Relaxed structures: HfZrC2

Hydrostatic pressure was applied to HfZrC2. The atoms and the lattice relaxed at each pressure.

HfZrC2 (R-3m), at 2.5 GPa, relaxed in PBE (VASP):
{"group": "R-3m", "cell": {"a": 3.297, "c": 16.147}, "sites": [["C", "6c", 0, 0, 0.2512], ["Hf", "3a", 0, 0, 0], ["Zr", "3b", 0, 0, 0.5]]}

HfZrC2 (R-3m), at 5 GPa, relaxed in PBE (VASP):
{"group": "R-3m", "cell": {"a": 3.286, "c": 16.093}, "sites": [["C", "6c", 0, 0, 0.2512], ["Hf", "3a", 0, 0, 0], ["Zr", "3b", 0, 0, 0.5]]}

HfZrC2 (R-3m), at 10 GPa, relaxed in PBE (VASP):
{"group": "R-3m", "cell": {"a": 3.265, "c": 15.99}, "sites": [["C", "6c", 0, 0, 0.2512], ["Hf", "3a", 0, 0, 0], ["Zr", "3b", 0, 0, 0.5]]}
